Relaxed structures: Ta6AgAu

In Ta6AgAu, every Ag atom was replaced by Cu, Zn, Pd or Hg. Each began in the structure of Ta6AgAu, and the atoms and the lattice relaxed within its symmetry.

Ta6AgAu (P4/mmm), relaxed in r2SCAN (VASP):
{"group": "P4/mmm", "cell": {"a": 3.366, "c": 25.175}, "sites": [["Ag", "2g", 0, 0, 0.1255], ["Au", "2g", 0, 0, 0.3755], ["Ta", "1a", 0, 0, 0], ["Ta", "1b", 0, 0, 0.5], ["Ta", "2g", 0, 0, 0.2507], ["Ta", "2h", 0.5, 0.5, 0.0599], ["Ta", "2h", 0.5, 0.5, 0.1909], ["Ta", "2h", 0.5, 0.5, 0.3113], ["Ta", "2h", 0.5, 0.5, 0.4395]]}

Ta6AgAu (P4/mmm), relaxed in PBEsol (VASP):
{"group": "P4/mmm", "cell": {"a": 3.35, "c": 24.867}, "sites": [["Ag", "2g", 0, 0, 0.1254], ["Au", "2g", 0, 0, 0.3754], ["Ta", "1a", 0, 0, 0], ["Ta", "1b", 0, 0, 0.5], ["Ta", "2g", 0, 0, 0.2505], ["Ta", "2h", 0.5, 0.5, 0.0602], ["Ta", "2h", 0.5, 0.5, 0.1905], ["Ta", "2h", 0.5, 0.5, 0.3113], ["Ta", "2h", 0.5, 0.5, 0.4393]]}

Ta6CuAu (P4/mmm), relaxed in PBEsol (VASP):
{"group": "P4/mmm", "cell": {"a": 3.325, "c": 24.345}, "sites": [["Au", "2g", 0, 0, 0.3712], ["Cu", "2g", 0, 0, 0.1214], ["Ta", "1a", 0, 0, 0], ["Ta", "1b", 0, 0, 0.5], ["Ta", "2g", 0, 0, 0.2429], ["Ta", "2h", 0.5, 0.5, 0.0628], ["Ta", "2h", 0.5, 0.5, 0.1802], ["Ta", "2h", 0.5, 0.5, 0.3048], ["Ta", "2h", 0.5, 0.5, 0.4379]]}

Ta6ZnAu (P4/mmm), relaxed in PBEsol (VASP):
{"group": "P4/mmm", "cell": {"a": 3.345, "c": 24.374}, "sites": [["Au", "2g", 0, 0, 0.3723], ["Ta", "1a", 0, 0, 0], ["Ta", "1b", 0, 0, 0.5], ["Ta", "2g", 0, 0, 0.245], ["Ta", "2h", 0.5, 0.5, 0.0625], ["Ta", "2h", 0.5, 0.5, 0.1828], ["Ta", "2h", 0.5, 0.5, 0.3069], ["Ta", "2h", 0.5, 0.5, 0.4384], ["Zn", "2g", 0, 0, 0.1225]]}

Ta6PdAu (P4/mmm), relaxed in PBEsol (VASP):
{"group": "P4/mmm", "cell": {"a": 3.323, "c": 24.889}, "sites": [["Au", "2g", 0, 0, 0.3742], ["Pd", "2g", 0, 0, 0.1242], ["Ta", "1a", 0, 0, 0], ["Ta", "1b", 0, 0, 0.5], ["Ta", "2g", 0, 0, 0.2484], ["Ta", "2h", 0.5, 0.5, 0.0615], ["Ta", "2h", 0.5, 0.5, 0.1867], ["Ta", "2h", 0.5, 0.5, 0.3092], ["Ta", "2h", 0.5, 0.5, 0.4391]]}

Ta6HgAu (P4/mmm), relaxed in PBEsol (VASP):
{"group": "P4/mmm", "cell": {"a": 3.373, "c": 24.997}, "sites": [["Au", "2g", 0, 0, 0.3771], ["Hg", "2g", 0, 0, 0.1271], ["Ta", "1a", 0, 0, 0], ["Ta", "1b", 0, 0, 0.5], ["Ta", "2g", 0, 0, 0.2539], ["Ta", "2h", 0.5, 0.5, 0.0592], ["Ta", "2h", 0.5, 0.5, 0.1951], ["Ta", "2h", 0.5, 0.5, 0.3143], ["Ta", "2h", 0.5, 0.5, 0.44]]}

Ta6CuAu (P4/mmm), held on the lattice of Ta6AgAu, relaxed in r2SCAN (VASP):
{"group": "P4/mmm", "cell": {"a": 3.366, "c": 25.176}, "sites": [["Au", "2g", 0, 0, 0.3713], ["Cu", "2g", 0, 0, 0.1214], ["Ta", "1a", 0, 0, 0], ["Ta", "1b", 0, 0, 0.5], ["Ta", "2g", 0, 0, 0.2429], ["Ta", "2h", 0.5, 0.5, 0.0622], ["Ta", "2h", 0.5, 0.5, 0.1807], ["Ta", "2h", 0.5, 0.5, 0.3041], ["Ta", "2h", 0.5, 0.5, 0.4385]]}

Ta6CuAu (P4/mmm), held on the lattice of Ta6AgAu, relaxed in PBEsol (VASP):
{"group": "P4/mmm", "cell": {"a": 3.35, "c": 24.867}, "sites": [["Au", "2g", 0, 0, 0.3713], ["Cu", "2g", 0, 0, 0.1214], ["Ta", "1a", 0, 0, 0], ["Ta", "1b", 0, 0, 0.5], ["Ta", "2g", 0, 0, 0.2429], ["Ta", "2h", 0.5, 0.5, 0.0624], ["Ta", "2h", 0.5, 0.5, 0.1806], ["Ta", "2h", 0.5, 0.5, 0.3043], ["Ta", "2h", 0.5, 0.5, 0.4384]]}
